Computed properties of V2ZrTiN4 (Pmm2)

V2ZrTiN4 was derived from Cr2ZrTiN4 (Pmm2; itself made from ZrN by substitution) by replacing Cr by V.

PBEsol: plane-wave DFT (VASP), gave the structure
PET-OMat-S: machine-learned potential, relaxed for itself

Computing times, on virtual CPUs of a shared server
Method | k-points | One run
PBEsol (VASP) | 12×9×6 | 2.9 min on 2 CPUs
r2SCAN (VASP) | 12×9×6 | 7 min on 2 CPUs
PET-OMat-S | n/a | under 1 s on 1 CPU
One run is the wall time to compute the 8-atom cell from scratch, at fixed geometry with those k-points, plus any analysis of its bands, orbitals and charges, which differs between methods.

A machine-learned potential finds that this structure, once disturbed, distorts and gains at least 16 meV per atom. The density of states is a broadened average over interpolated bands, and can be 20% or more from the value at the Fermi level itself.

data_V2ZrTiN4
_symmetry_space_group_name_H-M 'Pmm2'
_symmetry_Int_Tables_number 25
_cell_length_a 2.996
_cell_length_b 4.277
_cell_length_c 5.988
_cell_angle_alpha 90
_cell_angle_beta 90
_cell_angle_gamma 90
loop_
_atom_site_label
_atom_site_fract_x
_atom_site_fract_y
_atom_site_fract_z
N1 0 0 0.9803
N2 0 0 0.5154
N3 0.5 0.5 0.755
N4 0.5 0.5 0.2512
Ti1 0 0.5 0.5186
V1 0 0.5 0.9842
V2 0.5 0 0.7508
Zr1 0.5 0 0.2445

Property | Method and value
Formation energy (eV/atom) | PBEsol gives −1.509, PET-OMat-S gives −1.355
Volume per atom (Å³) | PBEsol gives 9.59, PET-OMat-S gives 9.96
Density of states at E_F (states/eV per atom) | PBEsol gives 0.61

It has no band gap in PBEsol, and the states at the Fermi level are mainly V d.

At 0 K, PET-OMat-S finds it unstable, with imaginary vibration at the zone centre (down to 174i cm⁻¹).